Crystal record: PtAuSn8 (C222)

The starting structure is that of AuSn4 (Ccce), with 1/2 of the Au replaced by Pt in one ordered arrangement.

PBE: plane-wave DFT, gave the structure
PET-MAD-S 1.6: machine-learned potential, relaxed for itself
r2SCAN: meta-GGA DFT, relaxed for itself

Computing times, on virtual CPUs of a shared Intel Xeon (Granite Rapids) server
Method | k-points | One run
PBE | 5×5×5 | 75 s on 2 CPUs
r2SCAN | 5×5×5 | 83 s on 1 CPU
PET-MAD-S 1.6 | n/a | under 1 s on 1 CPU
One run is the wall time to compute the 10-atom cell from scratch, at fixed geometry with those k-points, plus any analysis of its bands, orbitals and charges, which differs between methods.

The density of states is a broadened average over interpolated bands, and can be 20% or more from the value at the Fermi level itself. PBE: This metal's shear constants change too much with the k-mesh or smearing to give.

Property | PBE | PET-MAD-S 1.6 | r2SCAN
Formation energy (eV/atom) | −0.172 | −0.096 | −0.094
Volume per atom (Å³) | 25.63 | 24.83 | 24.75
Bulk modulus (GPa) | 52 | 54 | n/a
Density of states at E_F (states/eV per atom) | 0.44 | n/a | 0.39
Highest phonon at Γ (cm⁻¹) | 135 | 138 | n/a

It has no band gap in PBE. With 7×7×6 k-points in place of 5×5×5, PBE gives a density of states at E_F of 0.38 states/eV per atom.

At 0 K, PBE finds no imaginary vibration at the zone centre.

The crystal is orthorhombic (C222). Its primitive cell in fractional coordinates:
a, b, c = 6.752, 6.752, 6.565 Å; α, β, γ = 90°, 90°, 121.1°
Sn 0.4673 0.2122 0.8303
Sn 0.5327 0.7878 0.8303
Sn 0.9532 0.7023 0.6585
Sn 0.7878 0.5327 0.1697
Sn 0.7023 0.9532 0.3415
Sn 0.2122 0.4673 0.1697
Sn 0.2977 0.0468 0.3415
Sn 0.0468 0.2977 0.6585
Pt 0.5 0.5 0.5
Au 0 0 0